Relaxed structures: Si3N4

One point defect at a time was put into Si3N4: N vacancy (site 1 of 4); N vacancy (site 2 of 4); Si vacancy (site 2 of 2). The perfect cell has 28 atoms. Its lattice was held, and the atoms relaxed.

A neutral Si vacancy (site 2 of 2) in Si3N4 (P31c), 28-atom cell, spin-polarized, relaxed in PBE (Quantum ESPRESSO) (doubtful: the cell, or its vacuum, may be too small for this result):
27
Lattice="0 0 5.6635 7.8137 0 0 -3.9068 6.7668 0" pbc="T T T"
N -0.029 4.436 0.871
Si 1.393 3.468 1.094
Si 0.262 6.195 1.113
Si -1.653 3.913 1.167
N 2.646 4.64 1.323
N -1.394 6.75 1.333
N 6.407 2.3 1.908
N 1.306 2.591 2.621
N -2.375 4.538 2.619
Si -0.056 1.606 2.716
N 1.037 6.402 2.694
Si 2.57 5.616 2.775
Si -2.219 6.216 2.763
N -3.879 6.721 2.82
N 6.392 2.344 3.362
N 3.905 2.206 3.666
Si 5.103 3.407 3.891
Si 4.179 0.505 4.006
Si 2.363 2.876 3.979
N 2.482 0.048 4.144
N 2.767 4.574 4.153
N 4.902 0.258 5.51
N 1.673 2.327 5.48
N 5.086 4.051 5.496
Si 1.65 0.557 5.594
Si 3.614 5.095 5.617
N -3.83 6.733 5.66
